Relaxed structures: C4H8N10O8

In C4H8N10O8, every O atom was replaced by S, Se or Te. Each began in the structure of C4H8N10O8, and the atoms and the lattice relaxed within its symmetry.

C4H8N10O8 (P-1), relaxed in HSE06+D3(BJ) (our DFT code):
{"group": "P-1", "cell": {"a": 5.784, "b": 7.337, "c": 8.391, "alpha": 101.26, "beta": 107.65, "gamma": 112.01}, "sites": [["C", "2i", 0.0424, 0.919, 0.4889], ["C", "2i", 0.2879, 0.9243, 0.5996], ["H", "2i", 0.0096, 0.3049, 0.1109], ["H", "2i", 0.2186, 0.2331, 0.0433], ["H", "2i", 0.2726, 0.4824, 0.0929], ["H", "2i", 0.3326, 0.381, 0.2557], ["N", "2i", 0.105, 0.256, 0.6471], ["N", "2i", 0.2082, 0.3506, 0.1273], ["N", "2i", 0.2802, 0.747, 0.5189], ["N", "2i", 0.4682, 0.1422, 0.8789], ["N", "2i", 0.4829, 0.9205, 0.2566], ["O", "2i", 0.0329, 0.6323, 0.366], ["O", "2i", 0.2466, 0.0461, 0.8884], ["O", "2i", 0.3465, 0.6929, 0.9959], ["O", "2i", 0.4383, 0.6715, 0.5449]]}

C4H8N10O8 (P-1), relaxed in LDA (CP2K):
{"group": "P-1", "cell": {"a": 5.675, "b": 7.166, "c": 7.986, "alpha": 99.22, "beta": 107.98, "gamma": 112.74}, "sites": [["C", "2i", 0.0418, 0.918, 0.4883], ["C", "2i", 0.2936, 0.9228, 0.601], ["H", "2i", 0.0078, 0.6875, 0.8987], ["H", "2i", 0.2017, 0.2255, 0.032], ["H", "2i", 0.2709, 0.488, 0.0755], ["H", "2i", 0.3281, 0.382, 0.2539], ["N", "2i", 0.1128, 0.2597, 0.6526], ["N", "2i", 0.1979, 0.3526, 0.1178], ["N", "2i", 0.2908, 0.7442, 0.5201], ["N", "2i", 0.4663, 0.1402, 0.8874], ["N", "2i", 0.4757, 0.9214, 0.2505], ["O", "2i", 0.0248, 0.6249, 0.3578], ["O", "2i", 0.2321, 0.0411, 0.8927], ["O", "2i", 0.3457, 0.6917, 0.9802], ["O", "2i", 0.4564, 0.6705, 0.545]]}

C4H8N10S8 (P-1), relaxed in rVV10 (our DFT code):
{"group": "P-1", "cell": {"a": 6.415, "b": 7.766, "c": 9.225, "alpha": 75.42, "beta": 84.76, "gamma": 66.4}, "sites": [["C", "2i", 0.1091, 0.4391, 0.4741], ["C", "2i", 0.3206, 0.3524, 0.5565], ["H", "2i", 0.0603, 0.2405, 0.0994], ["H", "2i", 0.1079, 0.777, 0.7455], ["H", "2i", 0.1581, 0.8281, 0.9045], ["H", "2i", 0.2123, 0.596, 0.9034], ["N", "2i", 0.1043, 0.7411, 0.8624], ["N", "2i", 0.1249, 0.4053, 0.3379], ["N", "2i", 0.3035, 0.2699, 0.8116], ["N", "2i", 0.378, 0.3637, 0.6945], ["N", "2i", 0.495, 0.2599, 0.4729], ["S", "2i", 0.1333, 0.1527, 0.8002], ["S", "2i", 0.2196, 0.8545, 0.482], ["S", "2i", 0.3861, 0.2753, 0.9836], ["S", "2i", 0.3871, 0.2719, 0.3048]]}

C4H8N10S8 (P-1), relaxed in r2SCAN+D4 (our DFT code):
{"group": "P-1", "cell": {"a": 6.391, "b": 7.816, "c": 9.196, "alpha": 74.98, "beta": 84.36, "gamma": 66.34}, "sites": [["C", "2i", 0.1091, 0.4393, 0.4749], ["C", "2i", 0.3188, 0.3534, 0.5581], ["H", "2i", 0.0603, 0.2367, 0.1053], ["H", "2i", 0.1089, 0.7846, 0.7408], ["H", "2i", 0.1578, 0.8281, 0.9019], ["H", "2i", 0.2094, 0.6019, 0.8963], ["N", "2i", 0.1036, 0.7458, 0.8571], ["N", "2i", 0.1277, 0.4045, 0.3398], ["N", "2i", 0.2997, 0.275, 0.8122], ["N", "2i", 0.3748, 0.3661, 0.6946], ["N", "2i", 0.4927, 0.261, 0.4748], ["S", "2i", 0.1346, 0.157, 0.8036], ["S", "2i", 0.2247, 0.8537, 0.4812], ["S", "2i", 0.3766, 0.2848, 0.9814], ["S", "2i", 0.3882, 0.2734, 0.309]]}

C4H8N10S8 (P-1), relaxed in HSE06+D3(BJ) (our DFT code):
{"group": "P-1", "cell": {"a": 6.358, "b": 7.842, "c": 9.189, "alpha": 73.96, "beta": 84.3, "gamma": 66.78}, "sites": [["C", "2i", 0.1088, 0.4391, 0.4754], ["C", "2i", 0.3199, 0.3517, 0.559], ["H", "2i", 0.0605, 0.2348, 0.1047], ["H", "2i", 0.1094, 0.7877, 0.7405], ["H", "2i", 0.1609, 0.8275, 0.9021], ["H", "2i", 0.2076, 0.6032, 0.8975], ["N", "2i", 0.1038, 0.7474, 0.8576], ["N", "2i", 0.1269, 0.405, 0.3417], ["N", "2i", 0.3001, 0.2757, 0.8134], ["N", "2i", 0.3778, 0.3629, 0.6953], ["N", "2i", 0.4902, 0.2609, 0.4762], ["S", "2i", 0.1318, 0.1594, 0.8081], ["S", "2i", 0.2254, 0.8536, 0.4815], ["S", "2i", 0.375, 0.2876, 0.982], ["S", "2i", 0.3851, 0.2742, 0.312]]}

C4H8N10S8 (P-1), relaxed in LDA (CP2K):
{"group": "P-1", "cell": {"a": 6.299, "b": 7.437, "c": 8.896, "alpha": 78.47, "beta": 83.69, "gamma": 65.63}, "sites": [["C", "2i", 0.1109, 0.4379, 0.4695], ["C", "2i", 0.3253, 0.3556, 0.5458], ["H", "2i", 0.0654, 0.2455, 0.0851], ["H", "2i", 0.1142, 0.7644, 0.7523], ["H", "2i", 0.1527, 0.8354, 0.9162], ["H", "2i", 0.2201, 0.5867, 0.9157], ["N", "2i", 0.1047, 0.7369, 0.8744], ["N", "2i", 0.1287, 0.3941, 0.3304], ["N", "2i", 0.3137, 0.2697, 0.8014], ["N", "2i", 0.3789, 0.3743, 0.6857], ["N", "2i", 0.4967, 0.745, 0.5443], ["S", "2i", 0.1622, 0.1365, 0.7795], ["S", "2i", 0.2078, 0.8477, 0.5059], ["S", "2i", 0.3887, 0.2775, 0.9784], ["S", "2i", 0.3933, 0.2511, 0.289]]}
